Relaxed structures: Hg3ZnS4

The Zn and Hg atoms of Hg3ZnS4 were arranged in different patterns on the sites that they share. All patterns used one cell of 16 atoms with 8 of these sites, and the atoms and the lattice relaxed.

Hg3ZnS4 (P-43m), P-43m order, relaxed in HSE06 (VASP):
{"group": "P-43m", "cell": {"a": 5.8}, "sites": [["Hg", "3c", 0, 0.5, 0.5], ["S", "4e", 0.236, 0.236, 0.236], ["Zn", "1a", 0, 0, 0]]}

Hg3ZnS4 (Amm2), Imm2 order, relaxed in HSE06 (VASP):
{"group": "Amm2", "cell": {"a": 4.095, "b": 8.212, "c": 11.63}, "sites": [["Hg", "2a", 0, 0, 0.4977], ["Hg", "4e", 0.5, 0.246, 0.2498], ["S", "2b", 0.5, 0, 0.1126], ["S", "2b", 0.5, 0, 0.6254], ["S", "4d", 0, 0.2365, 0.8822], ["Zn", "2a", 0, 0, 0.0003]]}
